Relaxed structures: HfSnO4

In HfSnO4, every O atom was replaced by S or Se. Each began in the structure of HfSnO4, and the atoms and the lattice relaxed within its symmetry.

HfSnS4 (Cmmm), unstable to distortion according to a learned potential, relaxed in PBE (VASP):
{"group": "Cmmm", "cell": {"a": 8.558, "b": 8.709, "c": 3.765}, "sites": [["Hf", "2c", 0, 0.5, 0.5], ["S", "4h", 0.1981, 0, 0.5], ["S", "4i", 0, 0.3088, 0], ["Sn", "2a", 0, 0, 0]]}
